Relaxed structures: CuBr

In CuBr, one Cu atom in 16 was replaced by Mn or Ni. All runs used one cell of 32 atoms, in which the atoms and the lattice relaxed.

Mn substituting for Cu in CuBr (F-43m), 1 in 16, spin-polarized, relaxed in PBEsol (GPAW):
{"group": "I-43m", "cell": {"a": 11.281}, "sites": [["Br", "8c", 0.1287, 0.1287, 0.1287], ["Br", "24g", 0.1246, 0.1246, 0.6248], ["Cu", "6b", 0, 0, 0.5], ["Cu", "24g", 0.0025, 0.2522, 0.7478], ["Mn", "2a", 0, 0, 0]]}

Ni substituting for Cu in CuBr (F-43m), 1 in 16, spin-polarized, relaxed in PBEsol (GPAW):
{"group": "I-43m", "cell": {"a": 11.203}, "sites": [["Br", "8c", 0.1228, 0.1228, 0.1228], ["Br", "24g", 0.1251, 0.1251, 0.6254], ["Cu", "6b", 0, 0, 0.5], ["Cu", "24g", 0.0015, 0.2491, 0.2491], ["Ni", "2a", 0, 0, 0]]}
